Relaxed structures: In4GaAsSb4

One point defect at a time was put into In4GaAsSb4: As-on-In antisite (site 1 of 4); Sb vacancy (site 2 of 4); As interstitial. The perfect cell has 30 atoms. Its lattice was held, and the atoms relaxed.

A neutral As-on-In antisite (site 1 of 4) in In4GaAsSb4 (R3m), 30-atom cell, relaxed in r2SCAN:
30
Lattice="0 7.8205 0 6.7728 3.9103 0 -2.2576 -1.3034 -18.4618" pbc="T T T"
As 4.514 2.606 -18.353
In 0 2.607 -18.318
In 2.257 6.517 -18.318
Sb 0 2.607 -15.485
Sb 4.515 2.607 -15.471
Sb 2.258 6.517 -15.485
Ga 2.262 1.306 -14.678
Ga -0.004 5.216 -14.678
Ga 4.516 5.209 -14.678
Sb 2.256 1.302 -12.025
Sb 0.002 5.213 -12.025
Sb 4.515 5.216 -12.025
In -0.001 -0.001 -11.016
In 2.259 3.91 -11.016
In 4.515 7.822 -11.016
As -0.001 -0.001 -8.369
As 2.259 3.909 -8.37
As 4.515 7.822 -8.37
In 0 2.607 -7.603
In 4.515 2.607 -7.597
In 2.258 6.517 -7.603
Sb 0 2.616 -4.756
Sb 4.507 2.602 -4.752
Sb 2.266 6.512 -4.756
In 2.245 1.296 -3.753
In 0.001 5.227 -3.753
In 4.527 5.208 -3.753
Sb 2.222 1.283 -0.918
Sb 4.549 5.194 -0.918
Sb 0 5.253 -0.918

A neutral As-on-In antisite (site 1 of 4) in In4GaAsSb4 (R3m), 30-atom cell, relaxed in PBEsol:
30
Lattice="0 7.7818 0 6.7392 3.8909 0 -2.2464 -1.297 -18.3667" pbc="T T T"
As 4.492 2.594 -18.251
In 0.001 2.593 -18.22
In 2.246 6.486 -18.22
Sb 0 2.594 -15.403
Sb 4.492 2.594 -15.407
Sb 2.246 6.485 -15.403
Ga 2.249 1.298 -14.612
Ga -0.003 5.19 -14.613
Ga 4.493 5.184 -14.613
Sb 2.247 1.297 -11.968
Sb -0.001 5.189 -11.969
Sb 4.493 5.186 -11.969
In 0.001 0.001 -10.958
In 2.245 3.892 -10.959
In 4.493 7.78 -10.959
As -0.001 0 -8.32
As 2.247 3.89 -8.323
As 4.493 7.783 -8.323
In 0 2.595 -7.565
In 4.493 2.594 -7.56
In 2.247 6.485 -7.565
Sb 0 2.607 -4.73
Sb 4.482 2.588 -4.727
Sb 2.258 6.478 -4.73
In 2.231 1.288 -3.73
In 0.001 5.205 -3.729
In 4.508 5.18 -3.729
Sb 2.209 1.276 -0.908
Sb 0.001 5.229 -0.908
Sb 4.529 5.168 -0.908

A neutral Sb vacancy (site 2 of 4) in In4GaAsSb4 (R3m), 30-atom cell, relaxed in r2SCAN:
29
Lattice="0 7.8205 0 6.7728 3.9103 0 -2.2576 -1.3034 -18.4618" pbc="T T T"
In 0.007 2.611 -18.309
In 4.51 2.611 -18.313
In 2.259 6.511 -18.313
Sb 0.041 2.631 -15.43
Sb 2.221 6.538 -15.436
Sb 4.515 10.385 -15.436
Ga 4.517 5.215 -15.032
Ga 0 5.217 -14.496
Ga 2.26 9.123 -14.496
Sb -0.009 5.233 -11.858
Sb 2.269 9.107 -11.858
In -0.44 0.278 -11.133
In 2.664 4.145 -11.129
In 4.536 7.301 -11.133
As -0.023 0.014 -8.45
As 4.516 7.794 -8.45
As 2.276 3.921 -8.444
In -0.011 2.6 -7.626
In 4.516 2.616 -7.637
In 2.265 6.513 -7.637
Sb 0.013 2.614 -4.752
Sb 2.245 6.525 -4.762
Sb 4.516 10.413 -4.762
In 4.512 5.212 -3.765
In 0.001 5.217 -3.723
In 2.261 9.123 -3.723
Sb 2.257 1.306 -0.869
Sb 0.002 5.212 -0.869
Sb 4.517 5.215 -0.897

A neutral Sb vacancy (site 2 of 4) in In4GaAsSb4 (R3m), 30-atom cell, relaxed in PBEsol:
29
Lattice="0 7.7818 0 6.7392 3.8909 0 -2.2464 -1.297 -18.3667" pbc="T T T"
In 0.001 2.595 -18.199
In 4.487 2.605 -18.202
In 2.253 6.474 -18.202
Sb 0.042 2.618 -15.338
Sb 2.207 6.507 -15.341
Sb 4.492 10.33 -15.341
Ga 4.494 5.188 -14.871
Ga 0 5.189 -14.412
Ga 2.248 9.078 -14.412
Sb -0.005 5.198 -11.779
Sb 2.253 9.07 -11.779
In -0.458 0.276 -11.106
In 2.69 4.147 -11.106
In 4.503 7.247 -11.106
As -0.02 0.012 -8.43
As 2.263 3.901 -8.428
As 4.493 7.758 -8.43
In -0.015 2.585 -7.605
In 4.493 2.609 -7.614
In 2.26 6.477 -7.614
Sb 0.014 2.602 -4.739
Sb 2.233 6.493 -4.748
Sb 4.493 10.36 -4.748
In 0.001 5.191 -3.7
In 4.49 5.186 -3.745
In 2.25 9.077 -3.7
Sb 2.248 1.297 -0.86
Sb 0.001 5.189 -0.86
Sb 4.491 5.187 -0.89

A neutral As interstitial in In4GaAsSb4 (R3m), 30-atom cell, relaxed in r2SCAN:
31
Lattice="0 7.8205 0 6.7728 3.9103 0 -2.2576 -1.3034 -18.4618" pbc="T T T"
In -2.244 -1.258 -18.408
In -0.008 2.662 -18.395
In 2.254 6.638 -18.332
Sb 0.002 2.582 -15.565
Sb 4.516 10.393 -15.58
Sb 2.254 6.511 -15.522
Ga -0.01 5.18 -14.758
Ga 4.518 5.169 -14.797
Ga 2.263 9.105 -14.741
Sb 4.516 5.168 -12.158
Sb 0.003 5.158 -12.101
Sb 2.254 9.078 -12.088
In 2.277 3.865 -11.126
In -0.019 7.767 -11.133
In 4.515 7.767 -11.118
As 4.514 6.768 -8.67
As 2.203 3.632 -8.495
As 0.048 7.536 -8.499
In 0.164 2.183 -7.62
In 2.089 6.097 -7.615
In 4.511 2.848 -7.448
As 4.514 8.19 -6.747
Sb -0.025 2.857 -4.848
Sb 2.287 6.771 -4.843
Sb 4.518 3.017 -4.606
In 2.252 1.584 -3.783
In 0.009 5.489 -3.785
In 4.518 5.589 -3.609
Sb 2.259 1.368 -0.959
Sb -0.001 5.268 -0.962
Sb 4.518 5.338 -0.83

A neutral As interstitial in In4GaAsSb4 (R3m), 30-atom cell, relaxed in PBEsol:
31
Lattice="0 7.7818 0 6.7392 3.8909 0 -2.2464 -1.297 -18.3667" pbc="T T T"
In -2.229 -1.238 -18.306
In -0.011 2.654 -18.299
In 2.24 6.62 -18.233
Sb 0.006 2.567 -15.484
Sb 4.494 10.352 -15.491
Sb 2.24 6.479 -15.436
Ga -0.013 5.151 -14.691
Ga 4.496 5.156 -14.713
Ga 2.257 9.059 -14.671
Sb 4.495 5.175 -12.075
Sb -0.002 5.125 -12.042
Sb 2.251 9.029 -12.026
In 2.273 3.846 -11.083
In -0.022 7.726 -11.097
In 4.494 7.752 -10.994
As 4.494 6.695 -8.569
As 2.207 3.517 -8.472
As 0.045 7.401 -8.482
In 0.175 2.072 -7.608
In 2.075 5.968 -7.598
In 4.498 2.772 -7.396
As 4.488 8.089 -6.59
Sb -0.069 2.93 -4.893
Sb 2.302 6.816 -4.88
Sb 4.493 3.052 -4.586
In 2.204 1.653 -3.78
In 0.033 5.537 -3.766
In 4.491 5.624 -3.586
Sb 2.246 1.371 -0.971
Sb -0.001 5.255 -0.958
Sb 4.494 5.323 -0.823
